Computed properties of CoPSe (Pmn21)

The starting structure is a calculated one from the Alexandria database (agm002232850).

The geometry is from r2SCAN (our DFT code, 500 eV cutoff) under symmetry constraints. Single-point runs followed with LDA (Quantum ESPRESSO). Values from PBEsol (our DFT code) and the machine-learned potential MACE-MPA-0 follow a separate relaxation.

Computing times, on virtual CPUs of a shared AMD EPYC server
Method | k-points | One run
r2SCAN (our DFT code) | 11×9×7 | 1.7 min on 1 CPU
PBEsol (our DFT code) | 11×9×7 | 61 s on 1 CPU
LDA (Quantum ESPRESSO) | 11×9×7 | not given
revTPSS (VASP) | 11×9×7 | not given
HSE06 (our DFT code) | 9×7×6 | 97 s on 4 CPUs
MACE-MPA-0 | n/a | under 1 s on 1 CPU
PBEsol+DMFT (w2dynamics) | 10×8×6 | not given
One run is the wall time to compute the 6-atom cell from scratch, at fixed geometry with those k-points, plus any analysis of its bands, orbitals and charges, which differs between methods. DMFT's k-points and times are for primitive cells, which can have fewer atoms, and one run covers its bands and all the iterations of its loop.

The properties listed below are for a state with no moment on Co. The formation energy's elemental references include orthorhombic P. The density of states is a broadened average over interpolated bands, and can be 20% or more from the value at the Fermi level itself.

{"space_group": "Pmn21 (No. 31)", "abc_angstrom": [3.478, 4.605, 5.568], "angles": [90, 90, 90], "sites": [["P", "2a", 0, 0.0398, 0.3689], ["Co", "2a", 0, 0.2301, 0.9996], ["Se", "2a", 0, 0.4489, 0.6182]]}

At 0 K, PBEsol finds no imaginary vibration in a supercell of 144 atoms.

Property | r2SCAN | PBEsol | MACE-MPA-0 | LDA
Formation energy (eV/atom) | −0.464 | −0.550 | −0.430 | n/a
Volume per atom (Å³) | 14.86 | 14.43 | 15.04 | n/a
Bulk modulus (GPa) | n/a | 157 | 142 | n/a
Density of states at E_F (states/eV per atom) | 0.04 | 0.09 | n/a | 0.11
Shear modulus (GPa) | n/a | 107 | 82 | n/a
Debye temperature from elasticity (K) | n/a | 549 | 488 | n/a
Highest phonon at Γ (cm⁻¹) | n/a | 420 | 342 | n/a

It has no band gap in r2SCAN. VdW-DF2 in the program VASP disagrees on the volume per atom, giving 16.81 Å³. Dynamical mean-field theory (PBEsol+DMFT in w2dynamics; U = 7.3 eV and J = 0.88 eV on Co d; a static U of 2 eV on P p and 3 eV on Se p) describes the paramagnet at 600 K. Such results depend on U and J, and some true Mott insulators stay metals. The paramagnet is a Fermi liquid. It has a mass enhancement of 1.2 and no large unscreened d moment.

A sample of this composition has been made, with a cell that fits Pbca (quoted by Materials Cloud (n.d.)).